Computed properties of Ti3InSi2 (P4/mmm)

Ti3InSi2 was built from Ti3InAl2 (P4/mmm) by replacing Al by Si.

How was it computed?
The geometry is from r2SCAN (our DFT code, 500 eV cutoff) under symmetry constraints. Values from PBEsol (our DFT code) follow a separate relaxation.

Computing times, on virtual CPUs of a shared AMD EPYC server
Method | k-points | One run
r2SCAN (our DFT code) | 13×13×3 | 28 s on 1 CPU
PBEsol (our DFT code) | 13×13×3 | 17 s on 1 CPU
rSCAN (GPAW) | 13×13×3 | not given
HSE06 (our DFT code) | 11×11×3 | 25 s on 4 CPUs
HISS (our DFT code) | 11×11×3 | 25 s on 4 CPUs
One run is the wall time to compute the 6-atom cell from scratch, at fixed geometry with those k-points, plus any analysis of its bands, orbitals and charges, which differs between methods.

A machine-learned potential finds that this structure, once disturbed, distorts and gains at least 7 meV per atom. The plasma energy is the unscreened one, from the bands' slopes on the Fermi surface, which was sampled on a fine grid of its own, and not on the k-mesh. It is not the plasmon's energy, which is shifted by transitions between bands. Among metals that have been measured, Drude fits to optical data mostly come within 10% of such values for simple and noble metals. They are up to about 40% lower for transition metals and their compounds, and lower still for strongly correlated ones. The mean over directions is a root mean square, and can be far from the value in any one direction: here the values in the basal plane and along c differ by a factor of up to 1.7. The product ρλ of resistivity and mean free path follows from the Fermi surface alone, which was sampled on a fine grid of its own, and not on the k-mesh. It assumes one mean free path λ for all electrons, and gives neither ρ nor λ by itself. The smaller it is, the less resistivity a thin film's or wire's surfaces add. As a guide to real films it is rough: among metals that have been measured, fits to resistivity against thickness match it for some, and are larger for most, at times tenfold. The mean over directions is a harmonic one, and can be far from the value in any one direction: here the values in the basal plane and along c differ by a factor of up to 3.1.

Where are the atoms?
The crystal is tetragonal (P4/mmm). Its primitive cell in extended XYZ format, in Å:
6
Lattice="2.8373 0 0 0 2.8373 0 0 0 11.8148" pbc="T T T"
Si 1.419 1.419 1.854
Si 1.419 1.419 9.96
Ti 0 0 0
Ti 0 0 3.634
Ti 0 0 8.181
In 1.419 1.419 5.907

What does the calculation predict?
Property | r2SCAN | PBEsol
Formation energy (eV/atom) | −0.431 | −0.477
Volume per atom (Å³) | 15.85 | 15.52
Drude plasma energy (mean over directions), in eV | 3.95 | 3.96
Resistivity times mean free path, ρλ (mean over directions), in 10⁻¹⁶ Ω m² | 13.9 | 13.0

It has no band gap in r2SCAN, and the states at the Fermi level are mainly Ti d. It has none in HSE06 or HISS either.

What is known of its stability?
At 0 K, PBEsol finds almost no stiffness against one strain.